Relaxed structures: Ta2Pt2Se5Te3

In Ta2Pt2Se5Te3, one Se atom in 20 (site 5 of 5) was replaced by P or Br. All runs used one cell of 48 atoms, in which the atoms and the lattice relaxed.

Ta2Pt2Se5Te3 (P3m1), relaxed in r2SCAN+D3(BJ) (our DFT code):
{"group": "P3m1", "cell": {"a": 3.694, "c": 24.369}, "sites": [["Pt", "1a", 0, 0, 0.0063], ["Pt", "1a", 0, 0, 0.2506], ["Se", "1b", "1/3", "2/3", 0.3047], ["Se", "1b", "1/3", "2/3", 0.5504], ["Se", "1c", "2/3", "1/3", 0.1967], ["Se", "1c", "2/3", "1/3", 0.4239], ["Se", "1c", "2/3", "1/3", 0.9503], ["Ta", "1a", 0, 0, 0.4871], ["Ta", "1a", 0, 0, 0.7541], ["Te", "1b", "1/3", "2/3", 0.0682], ["Te", "1b", "1/3", "2/3", 0.8275], ["Te", "1c", "2/3", "1/3", 0.68]]}

Ta2Pt2Se5Te3 (P3m1), relaxed in r2SCAN+D3(BJ)-ATM (our DFT code):
{"group": "P3m1", "cell": {"a": 3.697, "c": 24.696}, "sites": [["Pt", "1a", 0, 0, 0.7486], ["Pt", "1a", 0, 0, 0.9943], ["Se", "1b", "1/3", "2/3", 0.4499], ["Se", "1b", "1/3", "2/3", 0.6952], ["Se", "1c", "2/3", "1/3", 0.0496], ["Se", "1c", "2/3", "1/3", 0.5748], ["Se", "1c", "2/3", "1/3", 0.8019], ["Ta", "1a", 0, 0, 0.2466], ["Ta", "1a", 0, 0, 0.5124], ["Te", "1b", "1/3", "2/3", 0.174], ["Te", "1b", "1/3", "2/3", 0.9332], ["Te", "1c", "2/3", "1/3", 0.3196]]}

Ta2Pt2Se5Te3 (P3m1), relaxed in SCAN+rVV10 (VASP):
{"group": "P3m1", "cell": {"a": 3.676, "c": 24.64}, "sites": [["Pt", "1a", 0, 0, 0.7485], ["Pt", "1a", 0, 0, 0.9947], ["Se", "1b", "1/3", "2/3", 0.4492], ["Se", "1b", "1/3", "2/3", 0.6955], ["Se", "1c", "2/3", "1/3", 0.0496], ["Se", "1c", "2/3", "1/3", 0.5746], ["Se", "1c", "2/3", "1/3", 0.8013], ["Ta", "1a", 0, 0, 0.2465], ["Ta", "1a", 0, 0, 0.5119], ["Te", "1b", "1/3", "2/3", 0.1739], ["Te", "1b", "1/3", "2/3", 0.9345], ["Te", "1c", "2/3", "1/3", 0.3197]]}

Ta2Pt2Se5Te3 (P3m1), relaxed in HSE06+D3(BJ) (our DFT code):
{"group": "P3m1", "cell": {"a": 3.651, "c": 22.675}, "sites": [["Pt", "1a", 0, 0, 0.7538], ["Pt", "1a", 0, 0, 0.991], ["Se", "1b", "1/3", "2/3", 0.4463], ["Se", "1b", "1/3", "2/3", 0.6959], ["Se", "1c", "2/3", "1/3", 0.0503], ["Se", "1c", "2/3", "1/3", 0.5827], ["Se", "1c", "2/3", "1/3", 0.811], ["Ta", "1a", 0, 0, 0.2429], ["Ta", "1a", 0, 0, 0.5145], ["Te", "1b", "1/3", "2/3", 0.1642], ["Te", "1b", "1/3", "2/3", 0.925], ["Te", "1c", "2/3", "1/3", 0.3223]]}

P substituting for Se (site 5 of 5) in Ta2Pt2Se5Te3 (P3m1), 1 in 20, relaxed in r2SCAN+D3(BJ) (our DFT code):
{"group": "P3m1", "cell": {"a": 7.369, "c": 24.245}, "sites": [["P", "1a", 0, 0, 0.954], ["Pt", "1c", "2/3", "1/3", 0.0015], ["Pt", "1c", "2/3", "1/3", 0.2504], ["Pt", "3d", 0.1649, 0.3298, 0.0002], ["Pt", "3d", 0.1666, 0.3332, 0.2495], ["Se", "1a", 0, 0, 0.1951], ["Se", "1a", 0, 0, 0.4249], ["Se", "1b", "1/3", "2/3", 0.304], ["Se", "1b", "1/3", "2/3", 0.5523], ["Se", "3d", 0.0001, 0.5, 0.4248], ["Se", "3d", 0.3318, 0.1659, 0.3044], ["Se", "3d", 0.3334, 0.1667, 0.5523], ["Se", "3d", 0.5006, 0.0013, 0.945], ["Se", "3d", 0.5009, 0.0018, 0.1953], ["Ta", "1c", "2/3", "1/3", 0.4885], ["Ta", "1c", "2/3", "1/3", 0.7585], ["Ta", "3d", 0.1656, 0.3311, 0.7575], ["Ta", "3d", 0.1666, 0.3332, 0.4886], ["Te", "1a", 0, 0, 0.6823], ["Te", "1b", "1/3", "2/3", 0.0705], ["Te", "1b", "1/3", "2/3", 0.8307], ["Te", "3d", 0.3299, 0.1649, 0.063], ["Te", "3d", 0.3314, 0.1657, 0.832], ["Te", "3d", 0.5004, 0.0007, 0.6832]]}

P substituting for Se (site 5 of 5) in Ta2Pt2Se5Te3 (P3m1), 1 in 20, relaxed in rVV10 (our DFT code):
{"group": "P3m1", "cell": {"a": 7.521, "c": 24.167}, "sites": [["P", "1a", 0, 0, 0.9558], ["Pt", "1c", "2/3", "1/3", 0.0042], ["Pt", "1c", "2/3", "1/3", 0.2498], ["Pt", "3d", 0.1644, 0.3288, 0.003], ["Pt", "3d", 0.1666, 0.3332, 0.2489], ["Se", "1a", 0, 0, 0.1932], ["Se", "1a", 0, 0, 0.4229], ["Se", "1b", "1/3", "2/3", 0.3049], ["Se", "1b", "1/3", "2/3", 0.5523], ["Se", "3d", 0.0001, 0.5, 0.4226], ["Se", "3d", 0.3319, 0.1659, 0.3053], ["Se", "3d", 0.3334, 0.1667, 0.5522], ["Se", "3d", 0.5005, 0.001, 0.9464], ["Se", "3d", 0.5007, 0.0015, 0.1933], ["Ta", "1c", "2/3", "1/3", 0.4875], ["Ta", "1c", "2/3", "1/3", 0.7572], ["Ta", "3d", 0.165, 0.33, 0.7562], ["Ta", "3d", 0.1668, 0.3336, 0.4875], ["Te", "1a", 0, 0, 0.6796], ["Te", "1b", "1/3", "2/3", 0.0748], ["Te", "1b", "1/3", "2/3", 0.8305], ["Te", "3d", 0.3305, 0.1653, 0.0674], ["Te", "3d", 0.3318, 0.1659, 0.8322], ["Te", "3d", 0.5003, 0.0005, 0.6809]]}

P substituting for Se (site 5 of 5) in Ta2Pt2Se5Te3 (P3m1), 1 in 20, relaxed in r2SCAN+D3(BJ)-ATM (our DFT code):
{"group": "P3m1", "cell": {"a": 7.373, "c": 24.584}, "sites": [["P", "1a", 0, 0, 0.9534], ["Pt", "1c", "2/3", "1/3", 0.0001], ["Pt", "1c", "2/3", "1/3", 0.2514], ["Pt", "3d", 0.165, 0.3299, 0.9988], ["Pt", "3d", 0.1666, 0.3332, 0.2506], ["Se", "1a", 0, 0, 0.1968], ["Se", "1a", 0, 0, 0.4265], ["Se", "1b", "1/3", "2/3", 0.3043], ["Se", "1b", "1/3", "2/3", 0.5522], ["Se", "3d", 0, 0.5, 0.4263], ["Se", "3d", 0.332, 0.166, 0.3047], ["Se", "3d", 0.3333, 0.1667, 0.5522], ["Se", "3d", 0.5007, 0.0014, 0.9444], ["Se", "3d", 0.5008, 0.0016, 0.197], ["Ta", "1c", "2/3", "1/3", 0.4893], ["Ta", "1c", "2/3", "1/3", 0.7581], ["Ta", "3d", 0.1657, 0.3314, 0.7572], ["Ta", "3d", 0.1668, 0.3336, 0.4892], ["Te", "1a", 0, 0, 0.683], ["Te", "1b", "1/3", "2/3", 0.0686], ["Te", "1b", "1/3", "2/3", 0.8295], ["Te", "3d", 0.3298, 0.1649, 0.0609], ["Te", "3d", 0.3316, 0.1658, 0.8307], ["Te", "3d", 0.5003, 0.0007, 0.6838]]}

P substituting for Se (site 5 of 5) in Ta2Pt2Se5Te3 (P3m1), 1 in 20, relaxed in SCAN+rVV10 (VASP):
{"group": "P3m1", "cell": {"a": 7.333, "c": 24.491}, "sites": [["P", "1a", 0, 0, 0.9533], ["Pt", "1c", "2/3", "1/3", 0], ["Pt", "1c", "2/3", "1/3", 0.2515], ["Pt", "3d", 0.1652, 0.3305, 0.9988], ["Pt", "3d", 0.1666, 0.3332, 0.2508], ["Se", "1a", 0, 0, 0.1974], ["Se", "1a", 0, 0, 0.4255], ["Se", "1b", "1/3", "2/3", 0.3041], ["Se", "1b", "1/3", "2/3", 0.552], ["Se", "3d", 0.0001, 0.5, 0.4256], ["Se", "3d", 0.3322, 0.1661, 0.3044], ["Se", "3d", 0.3334, 0.1667, 0.5521], ["Se", "3d", 0.5007, 0.0013, 0.9446], ["Se", "3d", 0.5007, 0.0014, 0.1976], ["Ta", "1c", "2/3", "1/3", 0.4888], ["Ta", "1c", "2/3", "1/3", 0.7587], ["Ta", "3d", 0.1646, 0.3292, 0.7578], ["Ta", "3d", 0.1665, 0.3331, 0.4888], ["Te", "1a", 0, 0, 0.683], ["Te", "1b", "1/3", "2/3", 0.0661], ["Te", "1b", "1/3", "2/3", 0.83], ["Te", "3d", 0.3299, 0.1649, 0.06], ["Te", "3d", 0.3315, 0.1658, 0.8317], ["Te", "3d", 0.5002, 0.0005, 0.6844]]}

P substituting for Se (site 5 of 5) in Ta2Pt2Se5Te3 (P3m1), 1 in 20, relaxed in HSE06+D3(BJ) (our DFT code):
{"group": "P3m1", "cell": {"a": 7.281, "c": 22.618}, "sites": [["P", "1a", 0, 0, 0.9525], ["Pt", "1c", "2/3", "1/3", 0.0052], ["Pt", "1c", "2/3", "1/3", 0.2468], ["Pt", "3d", 0.1651, 0.3301, 0.0039], ["Pt", "3d", 0.1666, 0.3333, 0.2458], ["Se", "1a", 0, 0, 0.1884], ["Se", "1a", 0, 0, 0.4186], ["Se", "1b", "1/3", "2/3", 0.304], ["Se", "1b", "1/3", "2/3", 0.5557], ["Se", "3d", 0.0001, 0.5001, 0.4182], ["Se", "3d", 0.3318, 0.1659, 0.3043], ["Se", "3d", 0.3334, 0.1667, 0.5555], ["Se", "3d", 0.5004, 0.0008, 0.9456], ["Se", "3d", 0.5008, 0.0016, 0.1883], ["Ta", "1c", "2/3", "1/3", 0.487], ["Ta", "1c", "2/3", "1/3", 0.7603], ["Ta", "3d", 0.1653, 0.3305, 0.7589], ["Ta", "3d", 0.1669, 0.3338, 0.487], ["Te", "1a", 0, 0, 0.6785], ["Te", "1b", "1/3", "2/3", 0.0759], ["Te", "1b", "1/3", "2/3", 0.8371], ["Te", "3d", 0.3297, 0.1649, 0.839], ["Te", "3d", 0.3298, 0.1649, 0.0704], ["Te", "3d", 0.5006, 0.0011, 0.6798]]}

Br substituting for Se (site 5 of 5) in Ta2Pt2Se5Te3 (P3m1), 1 in 20, relaxed in r2SCAN+D3(BJ) (our DFT code):
{"group": "P3m1", "cell": {"a": 7.373, "c": 24.598}, "sites": [["Br", "1a", 0, 0, 0.9442], ["Pt", "1c", "2/3", "1/3", 0.0087], ["Pt", "1c", "2/3", "1/3", 0.251], ["Pt", "3d", 0.1667, 0.3333, 0.252], ["Pt", "3d", 0.1723, 0.3447, 0.0102], ["Se", "1a", 0, 0, 0.1983], ["Se", "1a", 0, 0, 0.4238], ["Se", "1b", "1/3", "2/3", 0.3058], ["Se", "1b", "1/3", "2/3", 0.5494], ["Se", "3d", 0.0021, 0.501, 0.1979], ["Se", "3d", 0.0021, 0.5011, 0.9534], ["Se", "3d", 0.3332, 0.1666, 0.5495], ["Se", "3d", 0.335, 0.1675, 0.3054], ["Se", "3d", 0.5, 0.0001, 0.4239], ["Ta", "1c", "2/3", "1/3", 0.4867], ["Ta", "1c", "2/3", "1/3", 0.7501], ["Ta", "3d", 0.1667, 0.3334, 0.4866], ["Ta", "3d", 0.167, 0.3341, 0.751], ["Te", "1a", 0, 0, 0.6779], ["Te", "1b", "1/3", "2/3", 0.0731], ["Te", "1b", "1/3", "2/3", 0.8245], ["Te", "3d", 0.0008, 0.5004, 0.6774], ["Te", "3d", 0.3332, 0.1666, 0.071], ["Te", "3d", 0.3349, 0.1674, 0.8238]]}

Br substituting for Se (site 5 of 5) in Ta2Pt2Se5Te3 (P3m1), 1 in 20, relaxed in rVV10 (our DFT code):
{"group": "P3m1", "cell": {"a": 7.527, "c": 24.439}, "sites": [["Br", "1a", 0, 0, 0.9431], ["Pt", "1c", "2/3", "1/3", 0.0098], ["Pt", "1c", "2/3", "1/3", 0.2495], ["Pt", "3d", 0.1666, 0.3332, 0.2507], ["Pt", "3d", 0.1725, 0.345, 0.0116], ["Se", "1a", 0, 0, 0.1956], ["Se", "1a", 0, 0, 0.4216], ["Se", "1b", "1/3", "2/3", 0.3061], ["Se", "1b", "1/3", "2/3", 0.5497], ["Se", "3d", 0.0024, 0.5012, 0.9531], ["Se", "3d", 0.0024, 0.5012, 0.195], ["Se", "3d", 0.3332, 0.1666, 0.5501], ["Se", "3d", 0.3354, 0.1677, 0.3057], ["Se", "3d", 0.5, 0.0001, 0.4221], ["Ta", "1c", "2/3", "1/3", 0.4861], ["Ta", "1c", "2/3", "1/3", 0.7506], ["Ta", "3d", 0.1663, 0.3327, 0.4859], ["Ta", "3d", 0.1671, 0.3343, 0.7519], ["Te", "1a", 0, 0, 0.6774], ["Te", "1b", "1/3", "2/3", 0.0765], ["Te", "1b", "1/3", "2/3", 0.8269], ["Te", "3d", 0.0011, 0.5005, 0.6767], ["Te", "3d", 0.3331, 0.1665, 0.0737], ["Te", "3d", 0.3354, 0.1677, 0.8259]]}

Br substituting for Se (site 5 of 5) in Ta2Pt2Se5Te3 (P3m1), 1 in 20, relaxed in r2SCAN+D3(BJ)-ATM (our DFT code):
{"group": "P3m1", "cell": {"a": 7.381, "c": 24.898}, "sites": [["Br", "1a", 0, 0, 0.944], ["Pt", "1c", "2/3", "1/3", 0.0079], ["Pt", "1c", "2/3", "1/3", 0.2519], ["Pt", "3d", "1/6", "1/3", 0.2528], ["Pt", "3d", 0.1724, 0.3447, 0.0094], ["Se", "1a", 0, 0, 0.1998], ["Se", "1a", 0, 0, 0.4251], ["Se", "1b", "1/3", "2/3", 0.3059], ["Se", "1b", "1/3", "2/3", 0.5492], ["Se", "3d", 0.0019, 0.5009, 0.1994], ["Se", "3d", 0.0022, 0.5011, 0.9533], ["Se", "3d", 0.3332, 0.1666, 0.5492], ["Se", "3d", 0.3349, 0.1674, 0.3056], ["Se", "3d", 0.5, 0.0001, 0.4252], ["Ta", "1c", "2/3", "1/3", 0.4872], ["Ta", "1c", "2/3", "1/3", 0.7497], ["Ta", "3d", 0.1668, 0.3335, 0.4871], ["Ta", "3d", 0.167, 0.334, 0.7505], ["Te", "1a", 0, 0, 0.6782], ["Te", "1b", "1/3", "2/3", 0.0715], ["Te", "1b", "1/3", "2/3", 0.823], ["Te", "3d", 0.0007, 0.5003, 0.6778], ["Te", "3d", 0.3331, 0.1666, 0.0695], ["Te", "3d", 0.3347, 0.1674, 0.8224]]}

Br substituting for Se (site 5 of 5) in Ta2Pt2Se5Te3 (P3m1), 1 in 20, relaxed in SCAN+rVV10 (VASP):
{"group": "P3m1", "cell": {"a": 7.335, "c": 24.901}, "sites": [["Br", "1a", 0, 0, 0.9427], ["Pt", "1c", "2/3", "1/3", 0.0079], ["Pt", "1c", "2/3", "1/3", 0.2526], ["Pt", "3d", 0.1667, 0.3334, 0.2534], ["Pt", "3d", 0.1725, 0.345, 0.0095], ["Se", "1a", 0, 0, 0.2009], ["Se", "1a", 0, 0, 0.4252], ["Se", "1b", "1/3", "2/3", 0.306], ["Se", "1b", "1/3", "2/3", 0.5496], ["Se", "3d", 0.0019, 0.5009, 0.2006], ["Se", "3d", 0.0024, 0.5012, 0.9538], ["Se", "3d", 0.3331, 0.1666, 0.5496], ["Se", "3d", 0.3348, 0.1674, 0.3057], ["Se", "3d", 0.5001, 0.0002, 0.4253], ["Ta", "1c", "2/3", "1/3", 0.4876], ["Ta", "1c", "2/3", "1/3", 0.7488], ["Ta", "3d", 0.1669, 0.3337, 0.4874], ["Ta", "3d", 0.1669, 0.3338, 0.7499], ["Te", "1a", 0, 0, 0.6777], ["Te", "1b", "1/3", "2/3", 0.0707], ["Te", "1b", "1/3", "2/3", 0.8224], ["Te", "3d", 0.0009, 0.5005, 0.6772], ["Te", "3d", 0.3329, 0.1665, 0.0685], ["Te", "3d", 0.3352, 0.1676, 0.8217]]}

Br substituting for Se (site 5 of 5) in Ta2Pt2Se5Te3 (P3m1), 1 in 20, relaxed in HSE06+D3(BJ) (our DFT code):
{"group": "P3m1", "cell": {"a": 7.275, "c": 23.098}, "sites": [["Br", "1a", 0, 0, 0.9439], ["Pt", "1c", "2/3", "1/3", 0.0096], ["Pt", "1c", "2/3", "1/3", 0.2482], ["Pt", "3d", 0.1666, 0.3333, 0.2495], ["Pt", "3d", 0.1719, 0.3438, 0.0112], ["Se", "1a", 0, 0, 0.1927], ["Se", "1a", 0, 0, 0.4183], ["Se", "1b", "1/3", "2/3", 0.3066], ["Se", "1b", "1/3", "2/3", 0.5529], ["Se", "3d", 0.0018, 0.5009, 0.9512], ["Se", "3d", 0.0025, 0.5013, 0.1923], ["Se", "3d", 0.3333, 0.1666, 0.553], ["Se", "3d", 0.3353, 0.1676, 0.3061], ["Se", "3d", 0.5, 0, 0.4186], ["Ta", "1c", "2/3", "1/3", 0.4859], ["Ta", "1c", "2/3", "1/3", 0.7518], ["Ta", "3d", 0.1665, 0.3331, 0.4857], ["Ta", "3d", 0.1675, 0.335, 0.7532], ["Te", "1a", 0, 0, 0.6756], ["Te", "1b", "1/3", "2/3", 0.0778], ["Te", "1b", "1/3", "2/3", 0.8315], ["Te", "3d", 0.0012, 0.5006, 0.6746], ["Te", "3d", 0.333, 0.1665, 0.0759], ["Te", "3d", 0.3359, 0.1679, 0.8303]]}
